Relaxed structures: GdCu2In

The outermost plane of Gd on both faces of a (110) film of GdCu2In was replaced by Ti, Lu or Hf. The film has 16 atoms in its cell. They relaxed, at the in-plane lattice that an earlier step gave it.

A (110) film of GdCu2In, about 9 Å thick, spin-polarized, relaxed in PBEsol:
16
Lattice="4.6468 0 0 0 6.5716 0 0 0 19.9709" pbc="T T F"
Gd 2.323 3.286 6.213
In 2.323 0 6.451
Cu 0 1.441 6.641
Cu 0 5.13 6.641
Cu 2.323 1.745 8.543
Cu 2.323 4.826 8.543
In 0 3.286 8.736
Gd 0 0 9.019
Gd 2.323 3.286 10.951
In 2.323 0 11.235
Cu 0 1.54 11.428
Cu 0 5.031 11.428
Cu 2.323 1.844 13.33
Cu 2.323 4.727 13.33
In 0 3.286 13.52
Gd 0 0 13.758

A (110) film of GdCu2In, about 9 Å thick, with Ti for the outermost Gd, spin-polarized, relaxed in PBEsol:
16
Lattice="4.6468 0 0 0 6.5716 0 0 0 20.5458" pbc="T T F"
In 2.323 0 6.802
Cu 0 1.998 6.952
Ti 2.323 3.286 7.017
Cu 0 4.574 6.952
Gd 0 0 9.047
Cu 2.323 1.774 8.986
Cu 2.323 4.797 8.986
In 0 3.286 9.334
In 2.323 0 11.212
Gd 2.323 3.286 11.499
Cu 0 1.511 11.559
Cu 0 5.06 11.559
Ti 0 0 13.529
Cu 2.323 1.288 13.594
Cu 2.323 5.283 13.594
In 0 3.286 13.744

A (110) film of GdCu2In, about 9 Å thick, with Ti for the outermost Gd, spin-polarized, relaxed in r2SCAN:
16
Lattice="4.6468 0 0 0 6.5716 0 0 0 20.5458" pbc="T T F"
In 2.323 0 6.769
Cu 0 1.974 6.878
Cu 0 4.598 6.878
Ti 2.323 3.286 6.996
Gd 0 0 9.013
Cu 2.323 1.788 9.018
Cu 2.323 4.784 9.018
In 0 3.286 9.288
In 2.323 0 11.258
Cu 0 1.498 11.528
Gd 2.323 3.286 11.533
Cu 0 5.074 11.528
Ti 0 0 13.55
Cu 2.323 1.312 13.668
Cu 2.323 5.259 13.668
In 0 3.286 13.777

A (110) film of GdCu2In, about 9 Å thick, with Lu for the outermost Gd, spin-polarized, relaxed in PBEsol:
16
Lattice="4.6468 0 0 0 6.5716 0 0 0 20.5458" pbc="T T F"
Lu 2.323 3.286 6.633
In 2.323 0 6.841
Cu 0 1.742 6.949
Cu 0 4.83 6.949
Cu 2.323 1.787 8.923
Cu 2.323 4.784 8.923
Gd 0 0 9.158
In 0 3.286 9.211
In 2.323 0 11.334
Gd 2.323 3.286 11.387
Cu 0 1.498 11.623
Cu 0 5.073 11.623
Cu 2.323 1.544 13.597
Cu 2.323 5.027 13.597
In 0 3.286 13.705
Lu 0 0 13.912

A (110) film of GdCu2In, about 9 Å thick, with Lu for the outermost Gd, spin-polarized, relaxed in r2SCAN (doubtful: this method may have relaxed the cell to another structure than the given one):
16
Lattice="4.6468 0 0 0 6.5716 0 0 0 20.5458" pbc="T T F"
In 2.323 0 6.159
Lu 2.323 3.286 6.555
Cu 0 1.293 6.957
Cu 0 5.279 6.957
Cu 2.323 1.378 8.517
Cu 2.323 5.194 8.517
In 0 3.286 8.766
Gd 0 0 9.634
Gd 2.323 3.286 10.912
In 2.323 0 11.779
Cu 0 1.908 12.029
Cu 0 4.664 12.029
Cu 2.323 1.993 13.588
Cu 2.323 4.578 13.588
Lu 0 0 13.991
In 0 3.286 14.387

A (110) film of GdCu2In, about 9 Å thick, with Hf for the outermost Gd, spin-polarized, relaxed in PBEsol:
16
Lattice="4.6468 0 0 0 6.5716 0 0 0 20.5458" pbc="T T F"
In 2.323 0 6.771
Cu 0 1.94 6.867
Cu 0 4.632 6.867
Hf 2.323 3.286 6.964
Gd 0 0 9.033
Cu 2.323 1.734 9.051
Cu 2.323 4.838 9.051
In 0 3.286 9.276
In 2.323 0 11.27
Cu 0 1.552 11.494
Gd 2.323 3.286 11.513
Cu 0 5.02 11.494
Hf 0 0 13.582
Cu 2.323 1.346 13.679
Cu 2.323 5.225 13.679
In 0 3.286 13.775

A (110) film of GdCu2In, about 9 Å thick, with Hf for the outermost Gd, spin-polarized, relaxed in r2SCAN:
16
Lattice="4.6468 0 0 0 6.5716 0 0 0 20.5458" pbc="T T F"
In 2.323 0 6.711
Cu 0 1.935 6.813
Cu 0 4.637 6.813
Hf 2.323 3.286 6.904
Gd 0 0 9.026
Cu 2.323 1.746 9.017
Cu 2.323 4.825 9.017
In 0 3.286 9.252
In 2.323 0 11.294
Cu 0 1.54 11.529
Gd 2.323 3.286 11.52
Cu 0 5.032 11.529
Hf 0 0 13.642
Cu 2.323 1.351 13.733
Cu 2.323 5.22 13.733
In 0 3.286 13.835
